Relaxed structures: Sn2SiGe3

In Sn2SiGe3, one Ge atom in 12 (next to 2 Ge and 2 Si) was replaced by N, P or Bi. All runs used one cell of 24 atoms, in which the atoms and the lattice relaxed.

Sn2SiGe3 (Pmm2), relaxed in r2SCAN:
{"group": "Pmm2", "cell": {"a": 4.164, "b": 12.667, "c": 5.938}, "sites": [["Ge", "1a", 0, 0, 0.0215], ["Ge", "1b", 0, 0.5, 0.7337], ["Ge", "2g", 0, 0.3513, 0.0067], ["Ge", "2h", 0.5, 0.3522, 0.2436], ["Si", "1c", 0.5, 0, 0.2389], ["Si", "1d", 0.5, 0.5, 0.5044], ["Sn", "2g", 0, 0.1732, 0.7769], ["Sn", "2h", 0.5, 0.1726, 0.4735]]}

Sn2SiGe3 (Pmm2), relaxed in PBEsol:
{"group": "Pmm2", "cell": {"a": 4.137, "b": 12.683, "c": 5.933}, "sites": [["Ge", "1a", 0, 0, 0.0217], ["Ge", "1b", 0, 0.5, 0.733], ["Ge", "2g", 0, 0.3517, 0.006], ["Ge", "2h", 0.5, 0.3525, 0.244], ["Si", "1c", 0.5, 0, 0.2397], ["Si", "1d", 0.5, 0.5, 0.5044], ["Sn", "2g", 0, 0.1734, 0.7789], ["Sn", "2h", 0.5, 0.1729, 0.4716]]}

N substituting for Ge (next to 2 Ge and 2 Si) in Sn2SiGe3 (Pmm2), 1 in 12, relaxed in r2SCAN:
{"group": "Amm2", "cell": {"a": 12.338, "b": 7.969, "c": 12.328}, "sites": [["Ge", "2a", 0, 0, 0.4884], ["Ge", "2a", 0, 0, 0.9899], ["Ge", "2b", 0.5, 0, 0.1398], ["Ge", "4c", 0.355, 0, 0.999], ["Ge", "4c", 0.3908, 0, 0.4829], ["Ge", "8f", 0.3551, 0.2439, 0.8751], ["N", "2b", 0.5, 0, 0.6993], ["Si", "4d", 0, 0.2472, 0.8782], ["Si", "4e", 0.5, 0.1983, 0.7481], ["Sn", "4c", 0.1746, 0, 0.1102], ["Sn", "4c", 0.1953, 0, 0.5971], ["Sn", "8f", 0.1746, 0.2426, 0.7628]]}

N substituting for Ge (next to 2 Ge and 2 Si) in Sn2SiGe3 (Pmm2), 1 in 12, relaxed in PBEsol:
{"group": "Amm2", "cell": {"a": 12.384, "b": 7.887, "c": 12.235}, "sites": [["Ge", "2a", 0, 0, 0.4884], ["Ge", "2a", 0, 0, 0.9921], ["Ge", "2b", 0.5, 0, 0.1428], ["Ge", "4c", 0.3563, 0, 0.0003], ["Ge", "4c", 0.3945, 0, 0.4859], ["Ge", "8f", 0.3562, 0.2443, 0.8755], ["N", "2b", 0.5, 0, 0.6912], ["Si", "4d", 0, 0.246, 0.878], ["Si", "4e", 0.5, 0.1995, 0.746], ["Sn", "4c", 0.1756, 0, 0.1114], ["Sn", "4c", 0.1962, 0, 0.5918], ["Sn", "8f", 0.1752, 0.2376, 0.7642]]}

P substituting for Ge (next to 2 Ge and 2 Si) in Sn2SiGe3 (Pmm2), 1 in 12, relaxed in r2SCAN:
{"group": "Amm2", "cell": {"a": 12.71, "b": 8.39, "c": 11.713}, "sites": [["Ge", "2a", 0, 0, 0.4926], ["Ge", "2a", 0, 0, 0.9892], ["Ge", "2b", 0.5, 0, 0.1325], ["Ge", "4c", 0.3519, 0, 0.9961], ["Ge", "4c", 0.3553, 0, 0.4962], ["Ge", "8f", 0.355, 0.2471, 0.8769], ["P", "2b", 0.5, 0, 0.6333], ["Si", "4d", 0, 0.2489, 0.3824], ["Si", "4e", 0.5, 0.2466, 0.7417], ["Sn", "4c", 0.1736, 0, 0.1112], ["Sn", "4c", 0.1757, 0, 0.6145], ["Sn", "8f", 0.1732, 0.2475, 0.2651]]}

P substituting for Ge (next to 2 Ge and 2 Si) in Sn2SiGe3 (Pmm2), 1 in 12, relaxed in PBEsol:
{"group": "Amm2", "cell": {"a": 12.727, "b": 8.345, "c": 11.659}, "sites": [["Ge", "2a", 0, 0, 0.4932], ["Ge", "2a", 0, 0, 0.989], ["Ge", "2b", 0.5, 0, 0.1331], ["Ge", "4c", 0.3522, 0, 0.9966], ["Ge", "4c", 0.356, 0, 0.496], ["Ge", "8f", 0.3555, 0.2468, 0.8768], ["P", "2b", 0.5, 0, 0.6331], ["Si", "4d", 0, 0.2486, 0.3819], ["Si", "4e", 0.5, 0.2452, 0.7413], ["Sn", "4c", 0.1737, 0, 0.1102], ["Sn", "4c", 0.1764, 0, 0.6137], ["Sn", "8f", 0.1736, 0.2471, 0.2662]]}

Bi substituting for Ge (next to 2 Ge and 2 Si) in Sn2SiGe3 (Pmm2), 1 in 12, relaxed in r2SCAN:
{"group": "Amm2", "cell": {"a": 12.806, "b": 8.488, "c": 11.977}, "sites": [["Bi", "2b", 0.5, 0, 0.6366], ["Ge", "2a", 0, 0, 0.4863], ["Ge", "2a", 0, 0, 0.987], ["Ge", "2b", 0.5, 0, 0.1317], ["Ge", "4c", 0.3353, 0, 0.489], ["Ge", "4c", 0.35, 0, 0.9968], ["Ge", "8f", 0.348, 0.2495, 0.3785], ["Si", "4d", 0, 0.2497, 0.3805], ["Si", "4e", 0.5, 0.2253, 0.259], ["Sn", "4c", 0.1665, 0, 0.6144], ["Sn", "4c", 0.1719, 0, 0.1108], ["Sn", "8f", 0.1704, 0.2486, 0.2608]]}

Bi substituting for Ge (next to 2 Ge and 2 Si) in Sn2SiGe3 (Pmm2), 1 in 12, relaxed in PBEsol:
{"group": "Amm2", "cell": {"a": 12.818, "b": 8.441, "c": 11.937}, "sites": [["Bi", "2b", 0.5, 0, 0.6364], ["Ge", "2a", 0, 0, 0.4861], ["Ge", "2a", 0, 0, 0.9871], ["Ge", "2b", 0.5, 0, 0.1317], ["Ge", "4c", 0.3354, 0, 0.489], ["Ge", "4c", 0.3502, 0, 0.9973], ["Ge", "8f", 0.3482, 0.2496, 0.8785], ["Si", "4d", 0, 0.2499, 0.3799], ["Si", "4e", 0.5, 0.226, 0.2592], ["Sn", "4c", 0.1665, 0, 0.6137], ["Sn", "4c", 0.172, 0, 0.1099], ["Sn", "8f", 0.1707, 0.2484, 0.2617]]}
